Relaxed structures: Ta5V2C7

The amount of W in Ta5V2C7 was varied, by putting it in place of one Ta atom (site 3 of 3) in cells of 42 and 14 atoms. In each cell the atoms and the lattice relaxed.

Ta5V2C7 (R-3m), relaxed in PBEsol:
{"group": "R-3m", "cell": {"a": 3.095, "c": 52.42}, "sites": [["C", "3b", 0, 0, 0.5], ["C", "6c", 0, 0, 0.0681], ["C", "6c", 0, 0, 0.2161], ["C", "6c", 0, 0, 0.3576], ["Ta", "3a", 0, 0, 0], ["Ta", "6c", 0, 0, 0.1424], ["Ta", "6c", 0, 0, 0.4254], ["V", "6c", 0, 0, 0.2867]]}

Ta5V2C7 (R-3m), relaxed in r2SCAN+SOC:
{"group": "R-3m", "cell": {"a": 3.111, "c": 52.712}, "sites": [["C", "3b", 0, 0, 0.5], ["C", "6c", 0, 0, 0.0685], ["C", "6c", 0, 0, 0.216], ["C", "6c", 0, 0, 0.3574], ["Ta", "3a", 0, 0, 0], ["Ta", "6c", 0, 0, 0.1425], ["Ta", "6c", 0, 0, 0.4255], ["V", "6c", 0, 0, 0.2865]]}

Ta5V2C7 (R-3m), relaxed in HSE06:
{"group": "R-3m", "cell": {"a": 3.099, "c": 52.467}, "sites": [["C", "3b", 0, 0, 0.5], ["C", "6c", 0, 0, 0.0681], ["C", "6c", 0, 0, 0.2162], ["C", "6c", 0, 0, 0.3575], ["Ta", "3a", 0, 0, 0], ["Ta", "6c", 0, 0, 0.1424], ["Ta", "6c", 0, 0, 0.4252], ["V", "6c", 0, 0, 0.2866]]}

W substituting for Ta (site 3 of 3) in Ta5V2C7 (R-3m), 6.67% W, relaxed in r2SCAN:
{"group": "C2/m", "cell": {"a": 5.38, "b": 9.321, "c": 17.67, "beta": 95.79}, "sites": [["C", "2d", 0, 0.5, 0.5], ["C", "4h", 0, 0.1667, 0.5], ["C", "4i", 0.0684, 0, 0.2044], ["C", "4i", 0.1444, 0.5, 0.9283], ["C", "4i", 0.2165, 0, 0.6484], ["C", "8j", 0.0685, 0.3333, 0.2049], ["C", "8j", 0.1421, 0.1659, 0.9284], ["C", "8j", 0.2159, 0.3332, 0.6484], ["Ta", "4g", 0, 0.3335, 0], ["Ta", "4i", 0.0748, 0.5, 0.7235], ["Ta", "4i", 0.1421, 0, 0.4269], ["Ta", "8j", 0.0743, 0.1665, 0.7234], ["Ta", "8j", 0.1427, 0.3334, 0.427], ["V", "4i", 0.2197, 0.5, 0.1391], ["V", "8j", 0.21, 0.1637, 0.1388], ["W", "2a", 0, 0, 0]]}

W substituting for Ta (site 3 of 3) in Ta5V2C7 (R-3m), 6.67% W, relaxed in PBEsol:
{"group": "C2/m", "cell": {"a": 5.348, "b": 9.269, "c": 17.573, "beta": 95.8}, "sites": [["C", "2d", 0, 0.5, 0.5], ["C", "4h", 0, 0.1667, 0.5], ["C", "4i", 0.068, 0, 0.2036], ["C", "4i", 0.1446, 0.5, 0.9279], ["C", "4i", 0.2165, 0, 0.6487], ["C", "8j", 0.0681, 0.3333, 0.204], ["C", "8j", 0.1418, 0.1658, 0.928], ["C", "8j", 0.2161, 0.3332, 0.6487], ["Ta", "4g", 0, 0.3336, 0], ["Ta", "4i", 0.0748, 0.5, 0.7235], ["Ta", "4i", 0.1421, 0, 0.4266], ["Ta", "8j", 0.0744, 0.1665, 0.7235], ["Ta", "8j", 0.1425, 0.3334, 0.4267], ["V", "4i", 0.2168, 0.5, 0.1389], ["V", "8j", 0.2112, 0.1645, 0.1387], ["W", "2a", 0, 0, 0]]}

W substituting for Ta (site 3 of 3) in Ta5V2C7 (R-3m), 6.67% W, relaxed in r2SCAN+SOC:
{"group": "C2/m", "cell": {"a": 5.377, "b": 9.316, "c": 17.668, "beta": 95.79}, "sites": [["C", "2d", 0, 0.5, 0.5], ["C", "4h", 0, 0.1667, 0.5], ["C", "4i", 0.0685, 0, 0.2045], ["C", "4i", 0.1444, 0.5, 0.9283], ["C", "4i", 0.2165, 0, 0.6484], ["C", "8j", 0.0686, 0.3333, 0.205], ["C", "8j", 0.1421, 0.1659, 0.9284], ["C", "8j", 0.2159, 0.3332, 0.6484], ["Ta", "4g", 0, 0.3335, 0], ["Ta", "4i", 0.0748, 0.5, 0.7234], ["Ta", "4i", 0.1421, 0, 0.4269], ["Ta", "8j", 0.0742, 0.1665, 0.7233], ["Ta", "8j", 0.1427, 0.3334, 0.427], ["V", "4i", 0.2199, 0.5, 0.1392], ["V", "8j", 0.2099, 0.1636, 0.1389], ["W", "2a", 0, 0, 0]]}

W substituting for Ta (site 3 of 3) in Ta5V2C7 (R-3m), 6.67% W, relaxed in HSE06:
{"group": "C2/m", "cell": {"a": 5.36, "b": 9.28, "c": 17.571, "beta": 95.8}, "sites": [["C", "2d", 0, 0.5, 0.5], ["C", "4h", 0, 0.1669, 0.5], ["C", "4i", 0.0684, 0, 0.2037], ["C", "4i", 0.1436, 0.5, 0.9279], ["C", "4i", 0.2171, 0, 0.6489], ["C", "8j", 0.0682, 0.3333, 0.2037], ["C", "8j", 0.1422, 0.1662, 0.928], ["C", "8j", 0.2156, 0.333, 0.6489], ["Ta", "4g", 0, 0.3337, 0], ["Ta", "4i", 0.0754, 0.5, 0.7243], ["Ta", "4i", 0.1413, 0, 0.4267], ["Ta", "8j", 0.0738, 0.1663, 0.7242], ["Ta", "8j", 0.143, 0.3334, 0.4271], ["V", "4i", 0.2263, 0.5, 0.1389], ["V", "8j", 0.2063, 0.1607, 0.1383], ["W", "2a", 0, 0, 0]]}

W substituting for Ta (site 3 of 3) in Ta5V2C7 (R-3m), 20% W, relaxed in r2SCAN:
14
Lattice="1.5482 2.6816 0 -1.5482 2.6816 0 0 -1.7877 17.5619" pbc="T T T"
W 0 0 0
C 0 1.788 1.233
V 0 3.575 2.408
C 0 0 3.572
Ta 0 1.788 4.855
C 0 3.575 6.165
Ta 0 0 7.484
C 0 1.788 8.781
Ta 0 3.575 10.078
C 0 0 11.397
Ta 0 1.788 12.707
C 0 3.575 13.99
V 0 0 15.153
C 0 1.788 16.329

W substituting for Ta (site 3 of 3) in Ta5V2C7 (R-3m), 20% W, relaxed in PBEsol:
14
Lattice="1.54 2.6673 0 -1.54 2.6673 0 0 -1.7782 17.458" pbc="T T T"
W 0 0 0
C 0 1.778 1.232
V 0 3.556 2.392
C 0 0 3.536
Ta 0 1.778 4.822
C 0 3.556 6.124
Ta 0 0 7.437
C 0 1.778 8.729
Ta 0 3.556 10.021
C 0 0 11.334
Ta 0 1.778 12.636
C 0 3.556 13.922
V 0 0 15.066
C 0 1.778 16.226

W substituting for Ta (site 3 of 3) in Ta5V2C7 (R-3m), 20% W, relaxed in r2SCAN+SOC:
14
Lattice="1.5477 2.6807 0 -1.5477 2.6807 0 0 -1.7871 17.5576" pbc="T T T"
W 0 0 0
C 0 1.787 1.233
V 0 3.574 2.409
C 0 0 3.573
Ta 0 1.787 4.855
C 0 3.574 6.164
Ta 0 0 7.483
C 0 1.787 8.779
Ta 0 3.574 10.074
C 0 0 11.393
Ta 0 1.787 12.703
C 0 3.574 13.985
V 0 0 15.148
C 0 1.787 16.325

W substituting for Ta (site 3 of 3) in Ta5V2C7 (R-3m), 20% W, relaxed in HSE06:
14
Lattice="1.5424 2.6714 0 -1.5424 2.6714 0 0 -1.781 17.4422" pbc="T T T"
W 0 0 0
C 0 1.781 1.226
V 0 3.562 2.382
C 0 0 3.522
Ta 0 1.781 4.808
C 0 3.562 6.113
Ta 0 0 7.431
C 0 1.781 8.721
Ta 0 3.562 10.011
C 0 0 11.329
Ta 0 1.781 12.635
C 0 3.562 13.921
V 0 0 15.06
C 0 1.781 16.216
